Relaxed structures: GeSiO4

In GeSiO4, every Ge atom was replaced by C, Ti, Sn or Hf. Each began in the structure of GeSiO4, and the atoms and the lattice relaxed within its symmetry.

TiSiO4 (I41md), unstable to distortion according to a learned potential, relaxed in PBEsol (VASP):
{"group": "I4_1md", "cell": {"a": 6.179, "c": 5.717}, "sites": [["O", "8b", 0, 0.1921, 0.2722], ["O", "8b", 0, 0.195, 0.7308], ["Si", "4a", 0, 0, 0.4961], ["Ti", "4a", 0, 0, 0.9979]]}

SnSiO4 (I41md), held on the lattice of GeSiO4, relaxed in PBEsol (VASP):
{"group": "I4_1md", "cell": {"a": 6.096, "c": 5.576}, "sites": [["O", "8b", 0, 0.1898, 0.2802], ["O", "8b", 0, 0.2002, 0.7219], ["Si", "4a", 0, 0, 0.498], ["Sn", "4a", 0, 0, 0.9978]]}
